Relaxed structures: Zr3CoBi

In Zr3CoBi, every Zr atom was replaced by Ti, Nb, Hf or Ta. Each began in the structure of Zr3CoBi, and the atoms and the lattice relaxed within its symmetry.

Zr3CoBi (P21/m), relaxed in PBEsol (our DFT code):
{"group": "P2_1/m", "cell": {"a": 7.52, "b": 3.94, "c": 7.759, "beta": 116.36}, "sites": [["Bi", "2e", 0.3278, 0.25, 0.1977], ["Co", "2e", 0.0697, 0.75, 0.5819], ["Zr", "2e", 0.0335, 0.75, 0.2182], ["Zr", "2e", 0.3183, 0.25, 0.5845], ["Zr", "2e", 0.3213, 0.75, 0.9063]]}

Zr3CoBi (P21/m), relaxed in SG4 (VASP):
{"group": "P2_1/m", "cell": {"a": 7.524, "b": 3.931, "c": 7.765, "beta": 116.2}, "sites": [["Bi", "2e", 0.3279, 0.25, 0.1969], ["Co", "2e", 0.0692, 0.75, 0.581], ["Zr", "2e", 0.0343, 0.75, 0.2181], ["Zr", "2e", 0.3203, 0.25, 0.5844], ["Zr", "2e", 0.321, 0.75, 0.9058]]}

Zr3CoBi (P21/m), relaxed in HSE06 (our DFT code):
{"group": "P2_1/m", "cell": {"a": 7.546, "b": 4.024, "c": 7.743, "beta": 116.71}, "sites": [["Bi", "2e", 0.3302, 0.25, 0.1965], ["Co", "2e", 0.0742, 0.75, 0.5837], ["Zr", "2e", 0.0386, 0.75, 0.2179], ["Zr", "2e", 0.3096, 0.25, 0.5824], ["Zr", "2e", 0.3174, 0.75, 0.9037]]}

Ti3CoBi (P21/m), relaxed in PBEsol (our DFT code):
{"group": "P2_1/m", "cell": {"a": 7.153, "b": 3.725, "c": 7.268, "beta": 116.04}, "sites": [["Bi", "2e", 0.3276, 0.25, 0.2044], ["Co", "2e", 0.0777, 0.75, 0.5934], ["Ti", "2e", 0.0231, 0.75, 0.2178], ["Ti", "2e", 0.3102, 0.25, 0.5924], ["Ti", "2e", 0.3274, 0.75, 0.9098]]}

Ti3CoBi (P21/m), relaxed in SG4 (VASP):
{"group": "P2_1/m", "cell": {"a": 7.149, "b": 3.714, "c": 7.271, "beta": 115.85}, "sites": [["Bi", "2e", 0.329, 0.25, 0.205], ["Co", "2e", 0.0762, 0.75, 0.5921], ["Ti", "2e", 0.0229, 0.75, 0.2151], ["Ti", "2e", 0.3114, 0.25, 0.5922], ["Ti", "2e", 0.3265, 0.75, 0.9097]]}

Ti3CoBi (P21/m), relaxed in HSE06 (our DFT code):
{"group": "P2_1/m", "cell": {"a": 7.222, "b": 3.77, "c": 7.286, "beta": 114.34}, "sites": [["Bi", "2e", 0.3114, 0.25, 0.203], ["Co", "2e", 0.1055, 0.75, 0.6087], ["Ti", "2e", 0.0254, 0.75, 0.2597], ["Ti", "2e", 0.316, 0.25, 0.6121], ["Ti", "2e", 0.3411, 0.75, 0.9251]]}

Nb3CoBi (P21/m), relaxed in PBEsol (our DFT code):
{"group": "P2_1/m", "cell": {"a": 7.3, "b": 3.639, "c": 7.485, "beta": 114.22}, "sites": [["Bi", "2e", 0.3397, 0.25, 0.2246], ["Co", "2e", 0.0877, 0.75, 0.5961], ["Nb", "2e", 0.0086, 0.75, 0.2065], ["Nb", "2e", 0.3, 0.25, 0.5855], ["Nb", "2e", 0.3312, 0.75, 0.9287]]}

Nb3CoBi (P21/m), relaxed in SG4 (VASP):
{"group": "P2_1/m", "cell": {"a": 7.291, "b": 3.63, "c": 7.475, "beta": 114.09}, "sites": [["Bi", "2e", 0.3401, 0.25, 0.2243], ["Co", "2e", 0.0867, 0.75, 0.5958], ["Nb", "2e", 0.0096, 0.75, 0.2063], ["Nb", "2e", 0.3011, 0.25, 0.5854], ["Nb", "2e", 0.3308, 0.75, 0.9281]]}

Nb3CoBi (P21/m), relaxed in HSE06 (our DFT code):
{"group": "P2_1/m", "cell": {"a": 7.288, "b": 3.665, "c": 7.504, "beta": 114.48}, "sites": [["Bi", "2e", 0.3401, 0.25, 0.2245], ["Co", "2e", 0.0902, 0.75, 0.5965], ["Nb", "2e", 0.0081, 0.75, 0.2055], ["Nb", "2e", 0.2963, 0.25, 0.5842], ["Nb", "2e", 0.3305, 0.75, 0.9292]]}

Hf3CoBi (P21/m), relaxed in PBEsol (our DFT code):
{"group": "P2_1/m", "cell": {"a": 7.566, "b": 3.872, "c": 7.645, "beta": 115.34}, "sites": [["Bi", "2e", 0.3315, 0.25, 0.2082], ["Co", "2e", 0.0728, 0.75, 0.5855], ["Hf", "2e", 0.0243, 0.75, 0.2142], ["Hf", "2e", 0.308, 0.25, 0.5896], ["Hf", "2e", 0.3257, 0.75, 0.9131]]}

Hf3CoBi (P21/m), relaxed in SG4 (VASP):
{"group": "P2_1/m", "cell": {"a": 7.552, "b": 3.868, "c": 7.646, "beta": 115.28}, "sites": [["Bi", "2e", 0.3312, 0.25, 0.2071], ["Co", "2e", 0.0727, 0.75, 0.5855], ["Hf", "2e", 0.0256, 0.75, 0.2153], ["Hf", "2e", 0.3092, 0.25, 0.5893], ["Hf", "2e", 0.3253, 0.75, 0.9123]]}

Hf3CoBi (P21/m), relaxed in HSE06 (our DFT code):
{"group": "P2_1/m", "cell": {"a": 7.598, "b": 3.971, "c": 7.647, "beta": 115.46}, "sites": [["Bi", "2e", 0.3318, 0.25, 0.2077], ["Co", "2e", 0.0774, 0.75, 0.5895], ["Hf", "2e", 0.0274, 0.75, 0.2179], ["Hf", "2e", 0.2995, 0.25, 0.5894], ["Hf", "2e", 0.3247, 0.75, 0.9144]]}

Ta3CoBi (P21/m), relaxed in PBEsol (our DFT code):
{"group": "P2_1/m", "cell": {"a": 7.364, "b": 3.667, "c": 7.401, "beta": 114.75}, "sites": [["Bi", "2e", 0.2402, 0.75, 0.3458], ["Co", "2e", 0.401, 0.75, 0.912], ["Ta", "2e", 0.0624, 0.75, 0.6687], ["Ta", "2e", 0.1991, 0.25, 0.0048], ["Ta", "2e", 0.4016, 0.25, 0.706]]}

Ta3CoBi (P21/m), relaxed in SG4 (VASP):
{"group": "P2_1/m", "cell": {"a": 7.365, "b": 3.664, "c": 7.399, "beta": 114.62}, "sites": [["Bi", "2e", 0.2399, 0.75, 0.3464], ["Co", "2e", 0.4013, 0.75, 0.913], ["Ta", "2e", 0.0629, 0.75, 0.669], ["Ta", "2e", 0.1996, 0.25, 0.0059], ["Ta", "2e", 0.402, 0.25, 0.7055]]}

Ta3CoBi (P21/m), relaxed in HSE06 (our DFT code):
{"group": "P2_1/m", "cell": {"a": 7.386, "b": 3.687, "c": 7.399, "beta": 114.66}, "sites": [["Bi", "2e", 0.3462, 0.25, 0.237], ["Co", "2e", 0.0895, 0.75, 0.5991], ["Ta", "2e", 0.0061, 0.75, 0.2023], ["Ta", "2e", 0.2911, 0.25, 0.5936], ["Ta", "2e", 0.3312, 0.75, 0.9361]]}

Ta3CoBi (P21/m), held on the lattice of Zr3CoBi, relaxed in r2SCAN (our DFT code):
{"group": "P2_1/m", "cell": {"a": 7.619, "b": 3.99, "c": 7.799, "beta": 116.38}, "sites": [["Bi", "2e", 0.333, 0.25, 0.2244], ["Co", "2e", 0.0921, 0.75, 0.593], ["Ta", "2e", 0.0102, 0.25, 0.7799], ["Ta", "2e", 0.2827, 0.25, 0.5957], ["Ta", "2e", 0.3349, 0.75, 0.9335]]}

Ta3CoBi (P21/m), held on the lattice of Zr3CoBi, relaxed in PBEsol (our DFT code):
{"group": "P2_1/m", "cell": {"a": 7.52, "b": 3.94, "c": 7.759, "beta": 116.36}, "sites": [["Bi", "2e", 0.3333, 0.25, 0.2262], ["Co", "2e", 0.0908, 0.75, 0.5946], ["Ta", "2e", 0.0057, 0.25, 0.7794], ["Ta", "2e", 0.2883, 0.25, 0.5988], ["Ta", "2e", 0.3342, 0.75, 0.9339]]}

Ta3CoBi (P21/m), held on the lattice of Zr3CoBi, relaxed in SG4 (VASP):
{"group": "P2_1/m", "cell": {"a": 7.523, "b": 3.932, "c": 7.764, "beta": 116.2}, "sites": [["Bi", "2e", 0.3346, 0.25, 0.2265], ["Co", "2e", 0.0899, 0.75, 0.5945], ["Ta", "2e", 0.0039, 0.25, 0.7797], ["Ta", "2e", 0.2886, 0.25, 0.5984], ["Ta", "2e", 0.3334, 0.75, 0.9334]]}

Ta3CoBi (P21/m), held on the lattice of Zr3CoBi, relaxed in HSE06 (our DFT code):
{"group": "P2_1/m", "cell": {"a": 7.548, "b": 4.025, "c": 7.742, "beta": 116.73}, "sites": [["Bi", "2e", 0.3366, 0.25, 0.2249], ["Co", "2e", 0.0912, 0.75, 0.5928], ["Ta", "2e", 0.0081, 0.25, 0.7819], ["Ta", "2e", 0.2821, 0.25, 0.5943], ["Ta", "2e", 0.334, 0.75, 0.9332]]}
